Relaxed structures: AuCu3

Hydrostatic pressure was applied to AuCu3. The atoms and the lattice relaxed at each pressure.

AuCu3 (Pm-3m), relaxed in PW91 (GPAW):
{"group": "Pm-3m", "cell": {"a": 3.795}, "sites": [["Au", "1a", 0, 0, 0], ["Cu", "3c", 0, 0.5, 0.5]]}

AuCu3 (Pm-3m), at 4 GPa, relaxed in PBEsol (VASP):
{"group": "Pm-3m", "cell": {"a": 3.688}, "sites": [["Au", "1a", 0, 0, 0], ["Cu", "3c", 0, 0.5, 0.5]]}

AuCu3 (Pm-3m), at 4 GPa, relaxed in PW91 (GPAW):
{"group": "Pm-3m", "cell": {"a": 3.762}, "sites": [["Au", "1a", 0, 0, 0], ["Cu", "3c", 0, 0.5, 0.5]]}

AuCu3 (Pm-3m), at 4 GPa, relaxed in r2SCAN (VASP):
{"group": "Pm-3m", "cell": {"a": 3.71}, "sites": [["Au", "1a", 0, 0, 0], ["Cu", "3c", 0, 0.5, 0.5]]}

AuCu3 (Pm-3m), at 4 GPa, relaxed in PBE (SIESTA):
{"group": "Pm-3m", "cell": {"a": 3.748}, "sites": [["Au", "1a", 0, 0, 0], ["Cu", "3c", 0, 0.5, 0.5]]}

AuCu3 (Pm-3m), at 8 GPa, relaxed in PBEsol (VASP):
{"group": "Pm-3m", "cell": {"a": 3.664}, "sites": [["Au", "1a", 0, 0, 0], ["Cu", "3c", 0, 0.5, 0.5]]}

AuCu3 (Pm-3m), at 8 GPa, relaxed in PW91 (GPAW):
{"group": "Pm-3m", "cell": {"a": 3.733}, "sites": [["Au", "1a", 0, 0, 0], ["Cu", "3c", 0, 0.5, 0.5]]}

AuCu3 (Pm-3m), at 8 GPa, relaxed in r2SCAN (VASP):
{"group": "Pm-3m", "cell": {"a": 3.684}, "sites": [["Au", "1a", 0, 0, 0], ["Cu", "3c", 0, 0.5, 0.5]]}

AuCu3 (Pm-3m), at 8 GPa, relaxed in PBE (SIESTA):
{"group": "Pm-3m", "cell": {"a": 3.721}, "sites": [["Au", "1a", 0, 0, 0], ["Cu", "3c", 0, 0.5, 0.5]]}

AuCu3 (Pm-3m), at 12 GPa, relaxed in PBEsol (VASP):
{"group": "Pm-3m", "cell": {"a": 3.642}, "sites": [["Au", "1a", 0, 0, 0], ["Cu", "3c", 0, 0.5, 0.5]]}

AuCu3 (Pm-3m), at 12 GPa, relaxed in PW91 (GPAW):
{"group": "Pm-3m", "cell": {"a": 3.707}, "sites": [["Au", "1a", 0, 0, 0], ["Cu", "3c", 0, 0.5, 0.5]]}

AuCu3 (Pm-3m), at 12 GPa, relaxed in r2SCAN (VASP):
{"group": "Pm-3m", "cell": {"a": 3.661}, "sites": [["Au", "1a", 0, 0, 0], ["Cu", "3c", 0, 0.5, 0.5]]}

AuCu3 (Pm-3m), at 12 GPa, relaxed in PBE (SIESTA):
{"group": "Pm-3m", "cell": {"a": 3.695}, "sites": [["Au", "1a", 0, 0, 0], ["Cu", "3c", 0, 0.5, 0.5]]}

AuCu3 (Pm-3m), at 16 GPa, relaxed in PBEsol (VASP):
{"group": "Pm-3m", "cell": {"a": 3.621}, "sites": [["Au", "1a", 0, 0, 0], ["Cu", "3c", 0, 0.5, 0.5]]}

AuCu3 (Pm-3m), at 16 GPa, relaxed in PW91 (GPAW):
{"group": "Pm-3m", "cell": {"a": 3.684}, "sites": [["Au", "1a", 0, 0, 0], ["Cu", "3c", 0, 0.5, 0.5]]}

AuCu3 (Pm-3m), at 16 GPa, relaxed in r2SCAN (VASP):
{"group": "Pm-3m", "cell": {"a": 3.64}, "sites": [["Au", "1a", 0, 0, 0], ["Cu", "3c", 0, 0.5, 0.5]]}

AuCu3 (Pm-3m), at 16 GPa, relaxed in PBE (SIESTA):
{"group": "Pm-3m", "cell": {"a": 3.678}, "sites": [["Au", "1a", 0, 0, 0], ["Cu", "3c", 0, 0.5, 0.5]]}
